Relaxed structures: CaPbTi2O6

In CaPbTi2O6, every Ti atom was replaced by Ru or Hf. Each began in the structure of CaPbTi2O6, and the atoms and the lattice relaxed within its symmetry.

CaPbTi2O6 (P4/mmm), unstable to distortion according to a learned potential, relaxed in PBE (VASP):
{"group": "P4/mmm", "cell": {"a": 3.925, "c": 7.863}, "sites": [["Ca", "1a", 0, 0, 0], ["O", "1c", 0.5, 0.5, 0], ["O", "1d", 0.5, 0.5, 0.5], ["O", "4i", 0, 0.5, 0.2387], ["Pb", "1b", 0, 0, 0.5], ["Ti", "2h", 0.5, 0.5, 0.2446]]}

CaPbHf2O6 (P4/mmm), unstable to distortion according to a learned potential, relaxed in PBE (VASP):
{"group": "P4/mmm", "cell": {"a": 4.124, "c": 8.257}, "sites": [["Ca", "1a", 0, 0, 0], ["Hf", "2h", 0.5, 0.5, 0.2466], ["O", "1c", 0.5, 0.5, 0], ["O", "1d", 0.5, 0.5, 0.5], ["O", "4i", 0, 0.5, 0.2398], ["Pb", "1b", 0, 0, 0.5]]}

CaPbHf2O6 (P4/mmm), held on the lattice of CaPbTi2O6, relaxed in PBE (VASP):
{"group": "P4/mmm", "cell": {"a": 3.925, "c": 7.863}, "sites": [["Ca", "1a", 0, 0, 0], ["Hf", "2h", 0.5, 0.5, 0.2473], ["O", "1c", 0.5, 0.5, 0], ["O", "1d", 0.5, 0.5, 0.5], ["O", "4i", 0, 0.5, 0.2358], ["Pb", "1b", 0, 0, 0.5]]}
